Relaxed structures: InGaAl2N4

One point defect at a time was put into InGaAl2N4: Al vacancy (site 1 of 2); Ga vacancy. The perfect cell has 32 atoms. Its lattice was held, and the atoms relaxed.

A neutral Al vacancy (site 1 of 2) in InGaAl2N4 (P-42c), 32-atom cell, spin-polarized, relaxed in r2SCAN:
{"group": "F222", "cell": {"a": 9.134, "b": 9.134, "c": 18.083}, "sites": [["Al", "4b", 0, 0, 0.5], ["Al", "4c", 0.25, 0.25, 0.25], ["Al", "4d", 0.25, 0.25, 0.75], ["Al", "16k", 0.0029, 0.2468, 0.3733], ["Ga", "16k", 0.2469, 0.0024, 0.3738], ["In", "8g", 0, 0, 0.2466], ["In", "8h", 0.25, 0.25, 0.0016], ["N", "16k", 0.1098, 0.1158, 0.4338], ["N", "16k", 0.1234, 0.1282, 0.9246], ["N", "16k", 0.1317, 0.1376, 0.6858], ["N", "16k", 0.136, 0.1411, 0.1837]]}

A neutral Al vacancy (site 1 of 2) in InGaAl2N4 (P-42c), 32-atom cell, spin-polarized, relaxed in PBEsol:
{"group": "F222", "cell": {"a": 9.127, "b": 9.127, "c": 18.114}, "sites": [["Al", "4b", 0, 0, 0.5], ["Al", "4c", 0.25, 0.25, 0.25], ["Al", "4d", 0.25, 0.25, 0.75], ["Al", "16k", 0.0029, 0.2472, 0.3736], ["Ga", "16k", 0.2471, 0.0022, 0.3742], ["In", "8g", 0, 0, 0.2467], ["In", "8h", 0.25, 0.25, 0.0009], ["N", "16k", 0.1104, 0.116, 0.434], ["N", "16k", 0.1232, 0.1276, 0.9249], ["N", "16k", 0.1315, 0.1373, 0.6858], ["N", "16k", 0.136, 0.1405, 0.1837]]}

A neutral Al vacancy (site 1 of 2) in InGaAl2N4 (P-42c), 32-atom cell, spin-polarized, relaxed in r2SCAN+rVV10:
{"group": "F222", "cell": {"a": 9.117, "b": 9.117, "c": 18.051}, "sites": [["Al", "4b", 0, 0, 0.5], ["Al", "4c", 0.25, 0.25, 0.25], ["Al", "4d", 0.25, 0.25, 0.75], ["Al", "16k", 0.003, 0.2471, 0.3735], ["Ga", "16k", 0.2471, 0.0024, 0.374], ["In", "8g", 0, 0, 0.2468], ["In", "8h", 0.25, 0.25, 0.0015], ["N", "16k", 0.1098, 0.1158, 0.4338], ["N", "16k", 0.1228, 0.1274, 0.925], ["N", "16k", 0.1319, 0.1378, 0.6856], ["N", "16k", 0.136, 0.141, 0.1837]]}

A neutral Ga vacancy in InGaAl2N4 (P-42c), 32-atom cell, spin-polarized, relaxed in r2SCAN:
{"group": "I-4", "cell": {"a": 6.459, "c": 18.083}, "sites": [["Al", "2c", 0, 0.5, 0.25], ["Al", "2d", 0, 0.5, 0.75], ["Al", "4f", 0, 0.5, 0.0063], ["Al", "8g", 0.2399, 0.2442, 0.6277], ["Ga", "2b", 0, 0, 0.5], ["Ga", "4e", 0, 0, 0.2473], ["In", "8g", 0.2476, 0.2489, 0.8749], ["N", "8g", 0.0179, 0.2504, 0.6946], ["N", "8g", 0.0231, 0.7478, 0.4395], ["N", "8g", 0.026, 0.2574, 0.1899], ["N", "8g", 0.0266, 0.6949, 0.9328]]}

A neutral Ga vacancy in InGaAl2N4 (P-42c), 32-atom cell, spin-polarized, relaxed in PBEsol:
{"group": "I-4", "cell": {"a": 6.454, "c": 18.114}, "sites": [["Al", "2c", 0, 0.5, 0.25], ["Al", "2d", 0, 0.5, 0.75], ["Al", "4f", 0, 0.5, 0.0066], ["Al", "8g", 0.2395, 0.2443, 0.6278], ["Ga", "2b", 0, 0, 0.5], ["Ga", "4e", 0, 0, 0.247], ["In", "8g", 0.2479, 0.2493, 0.8747], ["N", "8g", 0.0173, 0.2499, 0.6948], ["N", "8g", 0.0227, 0.7485, 0.4394], ["N", "8g", 0.0255, 0.2573, 0.1898], ["N", "8g", 0.0256, 0.6935, 0.9324]]}

A neutral Ga vacancy in InGaAl2N4 (P-42c), 32-atom cell, spin-polarized, relaxed in r2SCAN+rVV10:
{"group": "I-4", "cell": {"a": 6.447, "c": 18.051}, "sites": [["Al", "2c", 0, 0.5, 0.25], ["Al", "2d", 0, 0.5, 0.75], ["Al", "4f", 0, 0.5, 0.0064], ["Al", "8g", 0.2401, 0.2442, 0.6276], ["Ga", "2b", 0, 0, 0.5], ["Ga", "4e", 0, 0, 0.2474], ["In", "8g", 0.2472, 0.2486, 0.875], ["N", "8g", 0.0178, 0.2506, 0.6945], ["N", "8g", 0.023, 0.748, 0.4395], ["N", "8g", 0.0261, 0.2573, 0.19], ["N", "8g", 0.0267, 0.6961, 0.9332]]}
